Relaxed structures: TaRhNiZn

Films of TaRhNiZn with (100) faces were cut to different thicknesses. Each has the bulk's composition, and bare surfaces. The in-plane lattice was held at the bulk's, and all atoms relaxed.

TaRhNiZn (I-4m2), relaxed in r2SCAN+rVV10 (our DFT code):
{"group": "I-4m2", "cell": {"a": 3.87, "c": 7.231}, "sites": [["Ni", "2c", 0, 0.5, 0.25], ["Rh", "2d", 0, 0.5, 0.75], ["Ta", "2a", 0, 0, 0], ["Zn", "2b", 0, 0, 0.5]]}

TaRhNiZn (I-4m2), relaxed in WC (SIESTA):
{"group": "I-4m2", "cell": {"a": 3.877, "c": 7.231}, "sites": [["Ni", "2c", 0, 0.5, 0.25], ["Rh", "2d", 0, 0.5, 0.75], ["Ta", "2a", 0, 0, 0], ["Zn", "2b", 0, 0, 0.5]]}

The (100) surface of TaRhNiZn (I-4m2), 3.9 Å film, relaxed in r2SCAN (our DFT code):
8
Lattice="3.8846 0 0 0 7.2477 0 0 0 14.9281" pbc="T T F"
Zn 1.942 6.953 6.234
Rh 0 2.058 6.367
Ta 1.942 3.815 6.768
Ni 0 5.293 6.874
Ni 1.942 1.669 8.054
Ta 0 0.191 8.16
Rh 1.942 5.682 8.561
Zn 0 3.33 8.694

The (100) surface of TaRhNiZn (I-4m2), 3.9 Å film, relaxed in PBEsol (our DFT code):
8
Lattice="3.8565 0 0 0 7.2607 0 0 0 14.9281" pbc="T T F"
Zn 1.928 7.021 6.248
Rh 0 2.021 6.399
Ta 1.928 3.793 6.742
Ni 0 5.317 6.841
Ni 1.928 1.686 8.087
Ta 0 0.163 8.186
Rh 1.928 5.651 8.529
Zn 0 3.39 8.68

The (100) surface of TaRhNiZn (I-4m2), 3.9 Å film, relaxed in r2SCAN+rVV10 (our DFT code):
8
Lattice="3.8702 0 0 0 7.231 0 0 0 14.9281" pbc="T T F"
Zn 1.935 6.955 6.242
Rh 0 2.033 6.374
Ta 1.935 3.8 6.75
Ni 0 5.29 6.862
Ni 1.935 1.674 8.066
Ta 0 0.185 8.178
Rh 1.935 5.648 8.554
Zn 0 3.34 8.686

The (100) surface of TaRhNiZn (I-4m2), 3.9 Å film, relaxed in WC (SIESTA):
8
Lattice="3.8773 0 0 0 7.2308 0 0 0 14.9281" pbc="T T F"
Zn 1.939 6.995 6.244
Rh 0 2.005 6.385
Ta 1.939 3.788 6.74
Ni 0 5.289 6.839
Ni 1.939 1.674 8.089
Ta 0 0.173 8.188
Rh 1.939 5.62 8.543
Zn 0 3.379 8.684

The (100) surface of TaRhNiZn (I-4m2), 5.8 Å film, relaxed in r2SCAN (our DFT code):
12
Lattice="3.8846 0 0 0 7.2477 0 0 0 16.8563" pbc="T T F"
Zn 1.942 7.193 6.333
Ta 1.942 3.696 6.483
Rh 0 1.845 6.556
Ni 0 5.295 6.635
Ta 0 0.036 8.428
Ni 1.942 1.984 8.428
Zn 0 3.587 8.428
Rh 1.942 5.447 8.428
Ni 0 5.295 10.222
Rh 0 1.845 10.301
Ta 1.942 3.696 10.374
Zn 1.942 7.193 10.523

The (100) surface of TaRhNiZn (I-4m2), 5.8 Å film, relaxed in PBEsol (our DFT code):
12
Lattice="3.8565 0 0 0 7.2607 0 0 0 16.8563" pbc="T T F"
Zn 1.928 7.211 6.359
Ta 1.928 3.681 6.483
Rh 0 1.864 6.575
Ni 0 5.324 6.648
Ta 0 0.022 8.428
Ni 1.928 1.98 8.428
Zn 0 3.602 8.428
Rh 1.928 5.431 8.428
Ni 0 5.324 10.208
Rh 0 1.864 10.282
Ta 1.928 3.681 10.374
Zn 1.928 7.211 10.498

The (100) surface of TaRhNiZn (I-4m2), 5.8 Å film, relaxed in r2SCAN+rVV10 (our DFT code):
12
Lattice="3.8702 0 0 0 7.231 0 0 0 16.8563" pbc="T T F"
Zn 1.935 7.17 6.335
Ta 1.935 3.687 6.479
Rh 0 1.841 6.557
Ni 0 5.291 6.638
Ta 0 0.036 8.428
Ni 1.935 1.979 8.428
Zn 0 3.58 8.428
Rh 1.935 5.43 8.428
Ni 0 5.291 10.218
Rh 0 1.841 10.299
Ta 1.935 3.687 10.377
Zn 1.935 7.17 10.521

The (100) surface of TaRhNiZn (I-4m2), 5.8 Å film, relaxed in WC (SIESTA):
12
Lattice="3.8773 0 0 0 7.2308 0 0 0 16.8563" pbc="T T F"
Zn 1.939 7.179 6.364
Ta 1.939 3.669 6.473
Rh 0 1.861 6.551
Ni 0 5.304 6.64
Ta 0 0.029 8.428
Ni 1.939 1.958 8.428
Zn 0 3.583 8.428
Rh 1.939 5.405 8.428
Ni 0 5.304 10.217
Rh 0 1.861 10.306
Ta 1.939 3.669 10.383
Zn 1.939 7.179 10.493

The (100) surface of TaRhNiZn (I-4m2), 7.7 Å film, relaxed in r2SCAN (our DFT code):
16
Lattice="3.8846 0 0 0 7.2477 0 0 0 18.7844" pbc="T T F"
Zn 1.942 7.12 6.267
Rh 0 1.888 6.542
Ta 1.942 3.71 6.522
Ni 0 5.288 6.631
Ta 0 0.026 8.302
Ni 1.942 1.903 8.394
Rh 1.942 5.43 8.447
Zn 0 3.627 8.486
Zn 1.942 0.003 10.298
Rh 0 1.806 10.338
Ni 0 5.527 10.39
Ta 1.942 3.65 10.483
Ni 1.942 1.665 12.153
Rh 1.942 5.511 12.242
Ta 0 0.086 12.263
Zn 0 3.496 12.518

The (100) surface of TaRhNiZn (I-4m2), 7.7 Å film, relaxed in PBEsol (our DFT code):
16
Lattice="3.8565 0 0 0 7.2607 0 0 0 18.7844" pbc="T T F"
Zn 1.928 7.149 6.292
Ta 1.928 3.702 6.535
Rh 0 1.897 6.57
Ni 0 5.309 6.65
Ta 0 0.019 8.31
Ni 1.928 1.901 8.408
Zn 0 3.633 8.496
Rh 1.928 5.433 8.451
Zn 1.928 0.003 10.289
Rh 0 1.802 10.333
Ni 0 5.532 10.377
Ta 1.928 3.649 10.475
Ni 1.928 1.678 12.134
Ta 0 0.071 12.249
Rh 1.928 5.528 12.214
Zn 0 3.518 12.492

The (100) surface of TaRhNiZn (I-4m2), 7.7 Å film, relaxed in r2SCAN+rVV10 (our DFT code):
16
Lattice="3.8702 0 0 0 7.231 0 0 0 18.7844" pbc="T T F"
Zn 1.935 7.102 6.272
Rh 0 1.88 6.547
Ta 1.935 3.701 6.521
Ni 0 5.283 6.638
Ta 0 0.026 8.307
Ni 1.935 1.899 8.398
Zn 0 3.618 8.486
Rh 1.935 5.416 8.451
Zn 1.935 0.002 10.299
Rh 0 1.801 10.334
Ni 0 5.514 10.387
Ta 1.935 3.641 10.477
Ni 1.935 1.667 12.147
Rh 1.935 5.496 12.237
Ta 0 0.086 12.264
Zn 0 3.486 12.512

The (100) surface of TaRhNiZn (I-4m2), 7.7 Å film, relaxed in WC (SIESTA):
16
Lattice="3.8773 0 0 0 7.2308 0 0 0 18.7844" pbc="T T F"
Zn 1.939 7.135 6.304
Rh 0 1.896 6.542
Ta 1.939 3.687 6.52
Ni 0 5.286 6.635
Ta 0 0.018 8.31
Ni 1.939 1.879 8.394
Rh 1.939 5.408 8.445
Zn 0 3.615 8.491
Rh 0 1.793 10.339
Zn 1.939 7.23 10.293
Ni 0 5.494 10.39
Ta 1.939 3.634 10.474
Ni 1.939 1.67 12.149
Rh 1.939 5.511 12.242
Ta 0 0.072 12.265
Zn 0 3.519 12.481
